Lu6Fe2In (Immm)

The starting structure is that of Lu6Co2In (Immm), with Co replaced by Fe.

Method
VASP relaxed the atoms and the lattice in PBE, with PBE PAW potentials (Fe_pv, In_d, Lu_3), a 520 eV cutoff, Gaussian smearing of 0.1 eV and 4×4×4 k-points along the computed cell's own vectors. The spins are collinear and spin–orbit coupling is left out, so no moment has an orbital part. An atom's moment is the part within a sphere round it, so the atoms' moments needn't add up to the cell's. In a test, such moments on V to Ni lay typically 0.2 to 0.4 μB from measured ordered moments. In a test, a search of spin orders like the one below ended with antiparallel spins for three in four known antiferromagnets, and with parallel ones for seven in eight ferromagnets.

Computing times, on virtual CPUs of a shared server
Method | k-points | Work | Runs | Total CPU time
PBE (VASP) | 4×4×4 | 1 cell of 18 atoms, relaxed | 9 | 15 h
A total includes any relaxation, mostly from another method's geometry, and further runs for band edges, spin states, other properties or references, whose cells and meshes can differ.

The PBE formation energy is against the pure elements, each relaxed by the same method, and has no fitted corrections. In a test on known compounds, such values lay typically 0.05 eV per atom from measured enthalpies, and over 0.18 in one case of ten. It doesn't show whether the crystal is stable against other compounds.

Structure
The crystal is orthorhombic, Immm (No. 71), with a = 9.288 Å, b = 9.396 Å, c = 9.802 Å. These and the sites are of the conventional cell, and the computed one has 18 atoms.

Element | Site | Position | Spin moment in PBE (μB)
Fe | 4g | 0, 0.3842, 0 | 1.35
Fe | 4j | 1/2, 0, 0.1103 | 0.92
In | 2c | 0, 0, 1/2 | 0.01
In | 2a | 0, 0, 0 | −0.02
Lu | 8l | 0, 0.2170, 0.2316 | −0.06
Lu | 8n | 0.2904, 0.1891, 0 | −0.12
Lu | 8m | 0.2971, 0, 0.3127 | −0.12

Results
Net spin moment of the 18-atom cell: PBE gives 3.07 μB
Formation energy: PBE gives −0.201 eV/atom
Volume: PBE gives 23.76 Å³ per atom

In PBE the state given has parallel spins, and no gap or one of under 0.1 eV. Its spins started with sizes of 3 μB on Fe. The crystal was first relaxed from a start with parallel spins, and two other patterns of signs were then tried at that geometry. The first state is the one given. The nearest other had antiparallel spins that don't cancel, with a net moment of 1.14 μB for this cell, and lay 14 meV per atom of Fe above it. An order that wasn't tried may lie lower. The relaxation kept the symmetry of the atoms and their starting spins. Any distortions of under 0.02 Å were then averaged out.